Relaxed structures: LaTiAl4

A uniaxial stress strained LaTiAl4 along [11-20]. Positive strain is tensile. Indices refer to the conventional cell of the ordered crystal (P6/mmm). The atoms and the rest of the lattice relaxed, so that the only stress is the imposed one.

LaTiAl4 (P6/mmm), relaxed in PBEsol:
{"group": "P6/mmm", "cell": {"a": 4.45, "c": 6.873}, "sites": [["Al", "4h", "1/3", "2/3", 0.2095], ["La", "1b", 0, 0, 0.5], ["Ti", "1a", 0, 0, 0]]}

LaTiAl4 (P6/mmm), +1.5% uniaxial strain along [11-20], relaxed in PBEsol:
{"group": "Cmmm", "cell": {"a": 4.517, "b": 7.681, "c": 6.843}, "sites": [["Al", "8n", 0, 0.3326, 0.2099], ["La", "2d", 0, 0, 0.5], ["Ti", "2a", 0, 0, 0]]}

LaTiAl4 (P6/mmm), +3% uniaxial strain along [11-20], relaxed in PBEsol:
{"group": "Cmmm", "cell": {"a": 4.584, "b": 7.656, "c": 6.816}, "sites": [["Al", "8n", 0, 0.3319, 0.2101], ["La", "2d", 0, 0, 0.5], ["Ti", "2a", 0, 0, 0]]}

LaTiAl4 (P6/mmm), +4.5% uniaxial strain along [11-20], relaxed in PBEsol:
{"group": "Cmmm", "cell": {"a": 4.65, "b": 7.634, "c": 6.789}, "sites": [["Al", "8n", 0, 0.3314, 0.2103], ["La", "2d", 0, 0, 0.5], ["Ti", "2a", 0, 0, 0]]}

LaTiAl4 (P6/mmm), +4.5% uniaxial strain along [11-20], other dimensions held, relaxed in PBEsol:
{"group": "Cmmm", "cell": {"a": 4.65, "b": 7.708, "c": 6.873}, "sites": [["Al", "8n", 0, 0.3317, 0.2092], ["La", "2d", 0, 0, 0.5], ["Ti", "2a", 0, 0, 0]]}
